Computed properties of SrBaNI (P-6m2)

This crystal was modelled from SrCaNI (P-6m2) by replacing Ca by Ba.

How was it computed?
The geometry is from r2SCAN (VASP, 520 eV cutoff) under symmetry constraints. Single-point runs followed with the hybrid HSE06 (Quantum ESPRESSO).

Computing times, on virtual CPUs of a shared Intel Xeon server
Method | k-points | One run
r2SCAN (VASP) | 8×8×2 | not given
GLLB-SC (GPAW) | 8×8×2 | 3.3 min on 2 CPUs
TASK (GPAW) | 8×8×2 | 7.9 min on 2 CPUs
HSE06 (Quantum ESPRESSO) | 4×4×1 | not given
HSEsol (VASP) | 4×4×1 | not given
One run is the wall time to compute the 8-atom cell from scratch, at fixed geometry with those k-points, plus any analysis of its bands, orbitals and charges, which differs between methods.

Spin-orbit coupling is left out of the properties listed below, though the crystal holds I. The formation energy's elemental references include the I2 molecule. For the thermal conductivity, force constants were fitted to randomly displaced supercells, with k-meshes of their own, for the phonons' Boltzmann equation with three-phonon, four-phonon and isotope scattering. The crystal is perfect, ordered and at its 0 K volume, and conduction and scattering by electrons are left out. With r2SCAN or PBEsol, half of about 90 measured crystals came within a fifth and nine in ten within a factor of 2, not counting the softest and most anharmonic, for which no value is given. Heat that tunnels between modes is added, by Wigner's formula. Where no program gave Born charges under r2SCAN, PBEsol's were used, which in eleven tests changed a value by up to 4%. Where vibrations are sensitive to thermal motion, as here, PBEsol has typically come out a sixth too low. A random alloy can conduct several times less than an ordered one, and tens of times less if its masses differ widely. A learned potential lacks long-range dipole forces, and is typically 10 to 25% from DFT.

Where are the atoms?
The crystal is hexagonal (P-6m2). Its primitive cell in fractional coordinates:
a, b, c = 4.104, 4.104, 16.134 Å; α, β, γ = 90°, 90°, 120°
N 0.6667 0.3333 0.2623
N 0.6667 0.3333 0.7377
Ba 0.3333 0.6667 0.1712
Ba 0.3333 0.6667 0.8288
Sr 0 0 0.3427
Sr 0 0 0.6573
I 0 0 0
I 0.3333 0.6667 0.5

What does the calculation predict?
Method | Band gap (eV) | Formation energy (eV/atom) | Volume per atom (Å³) | Mean lattice thermal conductivity at 300 K (W/(m K))
r2SCAN | 1.89 | −1.359 | 29.42 | 1.82
HSE06 | 2.42 | n/a | n/a | n/a

In r2SCAN the gap is direct; the valence edge is mainly N p; the conduction edge is mainly Sr d and Ba d. GLLB-SC in the program GPAW disagrees on the band gap, giving 3.60 eV. The machine-learned potential PET-OMat-S disagrees on the mean lattice thermal conductivity at 300 K, giving 1.32 W/(m K).

What is known of its stability?
At 0 K, r2SCAN finds no imaginary vibration at the zone centre.